Relaxed structures: WSeTe

Biaxial strain was applied to a sheet of WSeTe in its plane. Positive strain is tensile. Only the atoms relaxed in the strained cells.

A sheet of WSeTe, +1% biaxial strain in its plane, relaxed in PBE (Quantum ESPRESSO):
3
Lattice="3.4745 0 0 -1.7373 3.009 0 0 0 16.5175" pbc="T T F"
Se 1.737 1.003 6.521
W 0 2.006 8.131
Te 1.737 1.003 9.999

A sheet of WSeTe, +2% biaxial strain in its plane, relaxed in PBE (Quantum ESPRESSO):
3
Lattice="3.5089 0 0 -1.7545 3.0388 0 0 0 16.5175" pbc="T T F"
Se 1.754 1.013 6.533
W 0 2.026 8.132
Te 1.754 1.013 9.986
